Relaxed structures: HfZrTa2Ge2

In HfZrTa2Ge2, every Hf atom was replaced by Ti, V, Nb or W. Each began in the structure of HfZrTa2Ge2, and the atoms and the lattice relaxed within its symmetry.

HfZrTa2Ge2 (I4mm), relaxed in r2SCAN-L (VASP):
{"group": "I4mm", "cell": {"a": 3.875, "c": 14.789}, "sites": [["Ge", "2a", 0, 0, 0.1878], ["Ge", "2a", 0, 0, 0.4589], ["Hf", "2a", 0, 0, 0.9989], ["Ta", "4b", 0, 0.5, 0.3237], ["Zr", "2a", 0, 0, 0.6469]]}

HfZrTa2Ge2 (I4mm), relaxed in HSE12s (our DFT code):
{"group": "I4mm", "cell": {"a": 3.867, "c": 14.78}, "sites": [["Ge", "2a", 0, 0, 0.1891], ["Ge", "2a", 0, 0, 0.4575], ["Hf", "2a", 0, 0, 0.9996], ["Ta", "4b", 0, 0.5, 0.3235], ["Zr", "2a", 0, 0, 0.6466]]}

TiZrTa2Ge2 (I4mm), relaxed in r2SCAN+SOC (our DFT code):
{"group": "I4mm", "cell": {"a": 3.837, "c": 14.572}, "sites": [["Ge", "2a", 0, 0, 0.1857], ["Ge", "2a", 0, 0, 0.4609], ["Ta", "4b", 0, 0.5, 0.3251], ["Ti", "2a", 0, 0, 0.9966], ["Zr", "2a", 0, 0, 0.6466]]}

TiZrTa2Ge2 (I4mm), relaxed in r2SCAN-L (VASP):
{"group": "I4mm", "cell": {"a": 3.85, "c": 14.565}, "sites": [["Ge", "2a", 0, 0, 0.1849], ["Ge", "2a", 0, 0, 0.4615], ["Ta", "4b", 0, 0.5, 0.3251], ["Ti", "2a", 0, 0, 0.9961], ["Zr", "2a", 0, 0, 0.6472]]}

TiZrTa2Ge2 (I4mm), relaxed in HSE06 (our DFT code):
{"group": "I4mm", "cell": {"a": 3.832, "c": 14.536}, "sites": [["Ge", "2a", 0, 0, 0.1858], ["Ge", "2a", 0, 0, 0.4609], ["Ta", "4b", 0, 0.5, 0.3251], ["Ti", "2a", 0, 0, 0.997], ["Zr", "2a", 0, 0, 0.6461]]}

TiZrTa2Ge2 (I4mm), relaxed in HSE12s (our DFT code):
{"group": "I4mm", "cell": {"a": 3.834, "c": 14.513}, "sites": [["Ge", "2a", 0, 0, 0.186], ["Ge", "2a", 0, 0, 0.4608], ["Ta", "4b", 0, 0.5, 0.3251], ["Ti", "2a", 0, 0, 0.9968], ["Zr", "2a", 0, 0, 0.6461]]}

VZrTa2Ge2 (I4mm), relaxed in PBEsol (our DFT code):
{"group": "I4mm", "cell": {"a": 3.795, "c": 14.265}, "sites": [["Ge", "2a", 0, 0, 0.1835], ["Ge", "2a", 0, 0, 0.4631], ["Ta", "4b", 0, 0.5, 0.326], ["V", "2a", 0, 0, 0.9938], ["Zr", "2a", 0, 0, 0.6476]]}

VZrTa2Ge2 (I4mm), relaxed in r2SCAN+SOC (our DFT code):
{"group": "I4mm", "cell": {"a": 3.825, "c": 14.335}, "sites": [["Ge", "2a", 0, 0, 0.1842], ["Ge", "2a", 0, 0, 0.463], ["Ta", "4b", 0, 0.5, 0.3262], ["V", "2a", 0, 0, 0.9928], ["Zr", "2a", 0, 0, 0.6475]]}

VZrTa2Ge2 (I4mm), relaxed in r2SCAN-L (VASP):
{"group": "I4mm", "cell": {"a": 3.844, "c": 14.326}, "sites": [["Ge", "2a", 0, 0, 0.183], ["Ge", "2a", 0, 0, 0.4638], ["Ta", "4b", 0, 0.5, 0.3263], ["V", "2a", 0, 0, 0.9919], ["Zr", "2a", 0, 0, 0.6486]]}

VZrTa2Ge2 (I4mm), relaxed in HSE06 (our DFT code):
{"group": "I4mm", "cell": {"a": 3.818, "c": 14.316}, "sites": [["Ge", "2a", 0, 0, 0.1847], ["Ge", "2a", 0, 0, 0.4629], ["Ta", "4b", 0, 0.5, 0.326], ["V", "2a", 0, 0, 0.9944], ["Zr", "2a", 0, 0, 0.6459]]}

VZrTa2Ge2 (I4mm), relaxed in HSE12s (our DFT code):
{"group": "I4mm", "cell": {"a": 3.823, "c": 14.287}, "sites": [["Ge", "2a", 0, 0, 0.1851], ["Ge", "2a", 0, 0, 0.4628], ["Ta", "4b", 0, 0.5, 0.3262], ["V", "2a", 0, 0, 0.9946], ["Zr", "2a", 0, 0, 0.645]]}

NbZrTa2Ge2 (I4mm), relaxed in PBEsol (our DFT code):
{"group": "I4mm", "cell": {"a": 3.812, "c": 14.513}, "sites": [["Ge", "2a", 0, 0, 0.187], ["Ge", "2a", 0, 0, 0.4603], ["Nb", "2a", 0, 0, 0.997], ["Ta", "4b", 0, 0.5, 0.3244], ["Zr", "2a", 0, 0, 0.6467]]}

NbZrTa2Ge2 (I4mm), relaxed in r2SCAN+SOC (our DFT code):
{"group": "I4mm", "cell": {"a": 3.841, "c": 14.597}, "sites": [["Ge", "2a", 0, 0, 0.1875], ["Ge", "2a", 0, 0, 0.46], ["Nb", "2a", 0, 0, 0.9966], ["Ta", "4b", 0, 0.5, 0.3245], ["Zr", "2a", 0, 0, 0.6468]]}

NbZrTa2Ge2 (I4mm), relaxed in r2SCAN-L (VASP):
{"group": "I4mm", "cell": {"a": 3.855, "c": 14.589}, "sites": [["Ge", "2a", 0, 0, 0.1866], ["Ge", "2a", 0, 0, 0.4608], ["Nb", "2a", 0, 0, 0.996], ["Ta", "4b", 0, 0.5, 0.3245], ["Zr", "2a", 0, 0, 0.6474]]}

NbZrTa2Ge2 (I4mm), relaxed in HSE06 (our DFT code):
{"group": "I4mm", "cell": {"a": 3.831, "c": 14.595}, "sites": [["Ge", "2a", 0, 0, 0.1877], ["Ge", "2a", 0, 0, 0.4599], ["Nb", "2a", 0, 0, 0.9974], ["Ta", "4b", 0, 0.5, 0.3244], ["Zr", "2a", 0, 0, 0.646]]}

NbZrTa2Ge2 (I4mm), relaxed in HSE12s (our DFT code):
{"group": "I4mm", "cell": {"a": 3.83, "c": 14.578}, "sites": [["Ge", "2a", 0, 0, 0.1878], ["Ge", "2a", 0, 0, 0.4598], ["Nb", "2a", 0, 0, 0.9973], ["Ta", "4b", 0, 0.5, 0.3245], ["Zr", "2a", 0, 0, 0.6459]]}

WZrTa2Ge2 (I4mm), unstable to distortion according to a learned potential, relaxed in PBEsol (our DFT code):
{"group": "I4mm", "cell": {"a": 3.818, "c": 14.153}, "sites": [["Ge", "2a", 0, 0, 0.1839], ["Ge", "2a", 0, 0, 0.4634], ["Ta", "4b", 0, 0.5, 0.326], ["W", "2a", 0, 0, 0.9925], ["Zr", "2a", 0, 0, 0.6482]]}

WZrTa2Ge2 (I4mm), unstable to distortion according to a learned potential, relaxed in r2SCAN+SOC (our DFT code):
{"group": "I4mm", "cell": {"a": 3.851, "c": 14.198}, "sites": [["Ge", "2a", 0, 0, 0.1841], ["Ge", "2a", 0, 0, 0.4633], ["Ta", "4b", 0, 0.5, 0.3263], ["W", "2a", 0, 0, 0.9915], ["Zr", "2a", 0, 0, 0.6483]]}

WZrTa2Ge2 (I4mm), unstable to distortion according to a learned potential, relaxed in r2SCAN-L (VASP):
{"group": "I4mm", "cell": {"a": 3.868, "c": 14.206}, "sites": [["Ge", "2a", 0, 0, 0.1832], ["Ge", "2a", 0, 0, 0.4643], ["Ta", "4b", 0, 0.5, 0.3263], ["W", "2a", 0, 0, 0.9905], ["Zr", "2a", 0, 0, 0.6495]]}

WZrTa2Ge2 (I4mm), unstable to distortion according to a learned potential, relaxed in HSE06 (our DFT code):
{"group": "I4mm", "cell": {"a": 3.83, "c": 14.236}, "sites": [["Ge", "2a", 0, 0, 0.1845], ["Ge", "2a", 0, 0, 0.4629], ["Ta", "4b", 0, 0.5, 0.3258], ["W", "2a", 0, 0, 0.9938], ["Zr", "2a", 0, 0, 0.6471]]}

WZrTa2Ge2 (I4mm), unstable to distortion according to a learned potential, relaxed in HSE12s (our DFT code):
{"group": "I4mm", "cell": {"a": 3.826, "c": 14.237}, "sites": [["Ge", "2a", 0, 0, 0.1847], ["Ge", "2a", 0, 0, 0.4627], ["Ta", "4b", 0, 0.5, 0.3259], ["W", "2a", 0, 0, 0.9941], ["Zr", "2a", 0, 0, 0.6466]]}

WZrTa2Ge2 (I4mm), held on the lattice of HfZrTa2Ge2, relaxed in r2SCAN (our DFT code):
{"group": "I4mm", "cell": {"a": 3.864, "c": 14.809}, "sites": [["Ge", "2a", 0, 0, 0.1864], ["Ge", "2a", 0, 0, 0.4628], ["Ta", "4b", 0, 0.5, 0.3266], ["W", "2a", 0, 0, 0.9916], ["Zr", "2a", 0, 0, 0.6459]]}

WZrTa2Ge2 (I4mm), held on the lattice of HfZrTa2Ge2, relaxed in PBEsol (our DFT code):
{"group": "I4mm", "cell": {"a": 3.835, "c": 14.715}, "sites": [["Ge", "2a", 0, 0, 0.1861], ["Ge", "2a", 0, 0, 0.4626], ["Ta", "4b", 0, 0.5, 0.3263], ["W", "2a", 0, 0, 0.9926], ["Zr", "2a", 0, 0, 0.6459]]}

WZrTa2Ge2 (I4mm), held on the lattice of HfZrTa2Ge2, relaxed in r2SCAN+SOC (our DFT code):
{"group": "I4mm", "cell": {"a": 3.864, "c": 14.797}, "sites": [["Ge", "2a", 0, 0, 0.1866], ["Ge", "2a", 0, 0, 0.4626], ["Ta", "4b", 0, 0.5, 0.3267], ["W", "2a", 0, 0, 0.9911], ["Zr", "2a", 0, 0, 0.6461]]}

WZrTa2Ge2 (I4mm), held on the lattice of HfZrTa2Ge2, relaxed in r2SCAN-L (VASP):
{"group": "I4mm", "cell": {"a": 3.875, "c": 14.789}, "sites": [["Ge", "2a", 0, 0, 0.1855], ["Ge", "2a", 0, 0, 0.4637], ["Ta", "4b", 0, 0.5, 0.3267], ["W", "2a", 0, 0, 0.9901], ["Zr", "2a", 0, 0, 0.6473]]}

WZrTa2Ge2 (I4mm), held on the lattice of HfZrTa2Ge2, relaxed in HSE06 (our DFT code):
{"group": "I4mm", "cell": {"a": 3.866, "c": 14.785}, "sites": [["Ge", "2a", 0, 0, 0.1865], ["Ge", "2a", 0, 0, 0.4624], ["Ta", "4b", 0, 0.5, 0.3263], ["W", "2a", 0, 0, 0.9933], ["Zr", "2a", 0, 0, 0.6452]]}

WZrTa2Ge2 (I4mm), held on the lattice of HfZrTa2Ge2, relaxed in HSE12s (our DFT code):
{"group": "I4mm", "cell": {"a": 3.867, "c": 14.78}, "sites": [["Ge", "2a", 0, 0, 0.1868], ["Ge", "2a", 0, 0, 0.4622], ["Ta", "4b", 0, 0.5, 0.3263], ["W", "2a", 0, 0, 0.9933], ["Zr", "2a", 0, 0, 0.6449]]}
